Relaxed structures: TiP

In TiP, every Ti atom was replaced by Sc, Zr, Nb or Hf. Each began in the structure of TiP, and the atoms and the lattice relaxed within its symmetry.

ScP (P63/mmc), relaxed in PBEsol:
{"group": "P6_3/mmc", "cell": {"a": 3.695, "c": 12.479}, "sites": [["P", "2a", 0, 0, 0], ["P", "2d", "1/3", "2/3", 0.75], ["Sc", "4f", "1/3", "2/3", 0.1213]]}

NbP (P63/mmc), unstable to distortion according to a learned potential, relaxed in PBEsol:
{"group": "P6_3/mmc", "cell": {"a": 3.467, "c": 12.154}, "sites": [["Nb", "4f", "1/3", "2/3", 0.1189], ["P", "2a", 0, 0, 0], ["P", "2d", "1/3", "2/3", 0.75]]}

HfP (P63/mmc), relaxed in PBEsol:
{"group": "P6_3/mmc", "cell": {"a": 3.627, "c": 12.302}, "sites": [["Hf", "4f", "1/3", "2/3", 0.116], ["P", "2a", 0, 0, 0], ["P", "2d", "1/3", "2/3", 0.75]]}

ScP (P63/mmc), held on the lattice of TiP, relaxed in PBEsol:
{"group": "P6_3/mmc", "cell": {"a": 3.454, "c": 11.607}, "sites": [["P", "2a", 0, 0, 0], ["P", "2d", "1/3", "2/3", 0.75], ["Sc", "4f", "1/3", "2/3", 0.1209]]}
